Relaxed structures: BPO4

In BPO4, every P atom was replaced by N, As or Sb. Each began in the structure of BPO4, and the atoms and the lattice relaxed within its symmetry.

BPO4 (I-4), relaxed in rSCAN (VASP):
{"group": "I-4", "cell": {"a": 4.347, "c": 6.649}, "sites": [["B", "2d", 0, 0.5, 0.75], ["O", "8g", 0.1371, 0.7419, 0.8732], ["P", "2a", 0, 0, 0]]}

BNO4 (I-4), relaxed in WC (GPAW):
{"group": "I-4", "cell": {"a": 4.009, "c": 6.003}, "sites": [["B", "2d", 0, 0.5, 0.75], ["N", "2a", 0, 0, 0], ["O", "8g", 0.1704, 0.7677, 0.8753]]}

BNO4 (I-4), relaxed in rSCAN (VASP):
{"group": "I-4", "cell": {"a": 3.997, "c": 6.001}, "sites": [["B", "2d", 0, 0.5, 0.75], ["N", "2a", 0, 0, 0], ["O", "8g", 0.1709, 0.7671, 0.875]]}

BAsO4 (I-4), relaxed in WC (GPAW):
{"group": "I-4", "cell": {"a": 4.531, "c": 6.808}, "sites": [["As", "2a", 0, 0, 0], ["B", "2d", 0, 0.5, 0.75], ["O", "8g", 0.1602, 0.7219, 0.8667]]}

BAsO4 (I-4), relaxed in rSCAN (VASP):
{"group": "I-4", "cell": {"a": 4.489, "c": 6.813}, "sites": [["As", "2a", 0, 0, 0], ["B", "2d", 0, 0.5, 0.75], ["O", "8g", 0.1585, 0.7237, 0.8672]]}

BSbO4 (I-4), relaxed in WC (GPAW):
{"group": "I-4", "cell": {"a": 4.778, "c": 6.958}, "sites": [["B", "2d", 0, 0.5, 0.75], ["O", "8g", 0.1646, 0.7023, 0.8629], ["Sb", "2a", 0, 0, 0]]}

BSbO4 (I-4), relaxed in rSCAN (VASP):
{"group": "I-4", "cell": {"a": 4.75, "c": 6.97}, "sites": [["B", "2d", 0, 0.5, 0.75], ["O", "8g", 0.1662, 0.7014, 0.8628], ["Sb", "2a", 0, 0, 0]]}

BSbO4 (I-4), relaxed in LDA (CP2K):
{"group": "I-4", "cell": {"a": 4.714, "c": 6.813}, "sites": [["B", "2d", 0, 0.5, 0.75], ["O", "8g", 0.1767, 0.6962, 0.8634], ["Sb", "2a", 0, 0, 0]]}

BAsO4 (I-4), held on the lattice of BPO4, relaxed in WC (GPAW):
{"group": "I-4", "cell": {"a": 4.393, "c": 6.679}, "sites": [["As", "2a", 0, 0, 0], ["B", "2d", 0, 0.5, 0.75], ["O", "8g", 0.1776, 0.7191, 0.867]]}

BAsO4 (I-4), held on the lattice of BPO4, relaxed in rSCAN (VASP):
{"group": "I-4", "cell": {"a": 4.347, "c": 6.649}, "sites": [["As", "2a", 0, 0, 0], ["B", "2d", 0, 0.5, 0.75], ["O", "8g", 0.1774, 0.7206, 0.8676]]}

BAsO4 (I-4), held on the lattice of BPO4, relaxed in LDA (CP2K):
{"group": "I-4", "cell": {"a": 4.28, "c": 6.643}, "sites": [["As", "2a", 0, 0, 0], ["B", "2d", 0, 0.5, 0.75], ["O", "8g", 0.1858, 0.7187, 0.8677]]}
